Relaxed structures: Bi2TeI

In Bi2TeI, one Te atom in 8 was replaced by P or As. All runs used one cell of 32 atoms, in which the atoms and the lattice relaxed.

Bi2TeI (R-3m), relaxed in r2SCAN+D3(BJ)-ATM (our DFT code):
{"group": "R-3m", "cell": {"a": 4.39, "c": 55.447}, "sites": [["Bi", "6c", 0, 0, 0.3183], ["Bi", "6c", 0, 0, 0.4413], ["I", "6c", 0, 0, 0.0703], ["Te", "6c", 0, 0, 0.195]]}

Bi2TeI (R-3m), relaxed in LDA (CP2K):
{"group": "R-3m", "cell": {"a": 4.367, "c": 51.911}, "sites": [["Bi", "6c", 0, 0, 0.3176], ["Bi", "6c", 0, 0, 0.4415], ["I", "6c", 0, 0, 0.0686], ["Te", "6c", 0, 0, 0.1928]]}

P substituting for Te in Bi2TeI (R-3m), 1 in 8, relaxed in r2SCAN+D3(BJ) (our DFT code):
{"group": "R3m", "cell": {"a": 8.676, "c": 54.815}, "sites": [["Bi", "3a", 0, 0, 0.3186], ["Bi", "3a", 0, 0, 0.4425], ["Bi", "3a", 0, 0, 0.5566], ["Bi", "3a", 0, 0, 0.683], ["Bi", "9b", 0.0008, 0.5004, 0.6833], ["Bi", "9b", 0.0011, 0.5006, 0.5579], ["Bi", "9b", 0.0214, 0.5107, 0.4432], ["Bi", "9b", 0.167, 0.3339, 0.6519], ["I", "3a", 0, 0, 0.069], ["I", "3a", 0, 0, 0.9302], ["I", "9b", 0.0007, 0.5003, 0.0696], ["I", "9b", 0.1679, 0.3358, 0.263], ["P", "3a", 0, 0, 0.802], ["Te", "3a", 0, 0, 0.1936], ["Te", "9b", 0.1677, 0.3354, 0.1398], ["Te", "9b", 0.1689, 0.3378, 0.5262]]}

P substituting for Te in Bi2TeI (R-3m), 1 in 8, relaxed in PBE+D3(BJ) (our DFT code):
{"group": "R3m", "cell": {"a": 8.672, "c": 52.726}, "sites": [["Bi", "3a", 0, 0, 0.3175], ["Bi", "3a", 0, 0, 0.4429], ["Bi", "3a", 0, 0, 0.555], ["Bi", "3a", 0, 0, 0.6835], ["Bi", "9b", 0.0013, 0.5007, 0.6838], ["Bi", "9b", 0.0017, 0.5009, 0.5571], ["Bi", "9b", 0.0221, 0.511, 0.4445], ["Bi", "9b", 0.1669, 0.3337, 0.6507], ["I", "3a", 0, 0, 0.0699], ["I", "3a", 0, 0, 0.9311], ["I", "9b", 0.1667, 0.3334, 0.4025], ["I", "9b", 0.1686, 0.3371, 0.2635], ["P", "3a", 0, 0, 0.8054], ["Te", "3a", 0, 0, 0.1915], ["Te", "9b", 0.1678, 0.3356, 0.1421], ["Te", "9b", 0.1704, 0.3407, 0.5235]]}

P substituting for Te in Bi2TeI (R-3m), 1 in 8, relaxed in r2SCAN+D3(BJ)-ATM (our DFT code):
{"group": "R3m", "cell": {"a": 8.687, "c": 55.053}, "sites": [["Bi", "3a", 0, 0, 0.3188], ["Bi", "3a", 0, 0, 0.4425], ["Bi", "3a", 0, 0, 0.5567], ["Bi", "3a", 0, 0, 0.683], ["Bi", "9b", 0.0008, 0.5004, 0.6833], ["Bi", "9b", 0.0011, 0.5005, 0.5579], ["Bi", "9b", 0.0214, 0.5107, 0.443], ["Bi", "9b", 0.167, 0.334, 0.6521], ["I", "3a", 0, 0, 0.069], ["I", "3a", 0, 0, 0.93], ["I", "9b", 0.0006, 0.5003, 0.0697], ["I", "9b", 0.1678, 0.3356, 0.2629], ["P", "3a", 0, 0, 0.8017], ["Te", "3a", 0, 0, 0.1938], ["Te", "9b", 0.1677, 0.3354, 0.1396], ["Te", "9b", 0.1687, 0.3375, 0.5264]]}

P substituting for Te in Bi2TeI (R-3m), 1 in 8, relaxed in LDA (CP2K):
{"group": "R3m", "cell": {"a": 8.668, "c": 51.553}, "sites": [["Bi", "3a", 0, 0, 0.3183], ["Bi", "3a", 0, 0, 0.4423], ["Bi", "3a", 0, 0, 0.5557], ["Bi", "3a", 0, 0, 0.6827], ["Bi", "9b", 0.0016, 0.5008, 0.6831], ["Bi", "9b", 0.0016, 0.5008, 0.5577], ["Bi", "9b", 0.0217, 0.5108, 0.4439], ["Bi", "9b", 0.1669, 0.3339, 0.6513], ["I", "3a", 0, 0, 0.0691], ["I", "3a", 0, 0, 0.9318], ["I", "9b", 0.1668, 0.3336, 0.4017], ["I", "9b", 0.1683, 0.3366, 0.2643], ["P", "3a", 0, 0, 0.8052], ["Te", "3a", 0, 0, 0.1918], ["Te", "9b", 0.1679, 0.3358, 0.1418], ["Te", "9b", 0.17, 0.34, 0.5239]]}

As substituting for Te in Bi2TeI (R-3m), 1 in 8, relaxed in r2SCAN+D3(BJ) (our DFT code):
{"group": "R3m", "cell": {"a": 8.744, "c": 54.188}, "sites": [["As", "3a", 0, 0, 0.1959], ["Bi", "3a", 0, 0, 0.3176], ["Bi", "3a", 0, 0, 0.4428], ["Bi", "3a", 0, 0, 0.5582], ["Bi", "3a", 0, 0, 0.6809], ["Bi", "9b", 0.0005, 0.5003, 0.6812], ["Bi", "9b", 0.1671, 0.3343, 0.7752], ["Bi", "9b", 0.1674, 0.3348, 0.6506], ["Bi", "9b", 0.1754, 0.3508, 0.8905], ["I", "3a", 0, 0, 0.0695], ["I", "3a", 0, 0, 0.9321], ["I", "9b", 0.0017, 0.5008, 0.0698], ["I", "9b", 0.1668, 0.3336, 0.2642], ["Te", "3a", 0, 0, 0.8062], ["Te", "9b", 0.0021, 0.501, 0.1939], ["Te", "9b", 0.0037, 0.5019, 0.8068]]}

As substituting for Te in Bi2TeI (R-3m), 1 in 8, relaxed in PBE+D3(BJ) (our DFT code):
{"group": "R3m", "cell": {"a": 8.688, "c": 52.7}, "sites": [["As", "3a", 0, 0, 0.8075], ["Bi", "3a", 0, 0, 0.3174], ["Bi", "3a", 0, 0, 0.4425], ["Bi", "3a", 0, 0, 0.5553], ["Bi", "3a", 0, 0, 0.6834], ["Bi", "9b", 0.0011, 0.5005, 0.6837], ["Bi", "9b", 0.0014, 0.5007, 0.5571], ["Bi", "9b", 0.0172, 0.5086, 0.4443], ["Bi", "9b", 0.1669, 0.3337, 0.6507], ["I", "3a", 0, 0, 0.069], ["I", "3a", 0, 0, 0.9309], ["I", "9b", 0.1668, 0.3335, 0.4025], ["I", "9b", 0.1682, 0.3364, 0.2635], ["Te", "3a", 0, 0, 0.1914], ["Te", "9b", 0.1677, 0.3354, 0.1419], ["Te", "9b", 0.1698, 0.3397, 0.5237]]}

As substituting for Te in Bi2TeI (R-3m), 1 in 8, relaxed in r2SCAN+D3(BJ)-ATM (our DFT code):
{"group": "R3m", "cell": {"a": 8.756, "c": 54.334}, "sites": [["As", "3a", 0, 0, 0.1959], ["Bi", "3a", 0, 0, 0.3176], ["Bi", "3a", 0, 0, 0.4429], ["Bi", "3a", 0, 0, 0.5581], ["Bi", "3a", 0, 0, 0.6807], ["Bi", "9b", 0.0005, 0.5002, 0.6811], ["Bi", "9b", 0.1671, 0.3342, 0.7753], ["Bi", "9b", 0.1675, 0.335, 0.6506], ["Bi", "9b", 0.1754, 0.3508, 0.8905], ["I", "3a", 0, 0, 0.0697], ["I", "3a", 0, 0, 0.9319], ["I", "9b", 0.0017, 0.5009, 0.07], ["I", "9b", 0.1669, 0.3337, 0.264], ["Te", "3a", 0, 0, 0.8062], ["Te", "9b", 0.0021, 0.5011, 0.194], ["Te", "9b", 0.0036, 0.5018, 0.8068]]}

As substituting for Te in Bi2TeI (R-3m), 1 in 8, relaxed in LDA (CP2K):
{"group": "R3m", "cell": {"a": 8.682, "c": 51.531}, "sites": [["As", "3a", 0, 0, 0.1929], ["Bi", "3a", 0, 0, 0.3173], ["Bi", "3a", 0, 0, 0.4441], ["Bi", "3a", 0, 0, 0.558], ["Bi", "3a", 0, 0, 0.6817], ["Bi", "9b", 0.0002, 0.5001, 0.6821], ["Bi", "9b", 0.1674, 0.3347, 0.7757], ["Bi", "9b", 0.1675, 0.3351, 0.6503], ["Bi", "9b", 0.1755, 0.351, 0.8895], ["I", "3a", 0, 0, 0.0683], ["I", "3a", 0, 0, 0.9315], ["I", "9b", 0.0002, 0.5001, 0.9317], ["I", "9b", 0.0027, 0.5014, 0.069], ["Te", "3a", 0, 0, 0.8082], ["Te", "9b", 0.0022, 0.5011, 0.1917], ["Te", "9b", 0.0063, 0.5031, 0.8093]]}
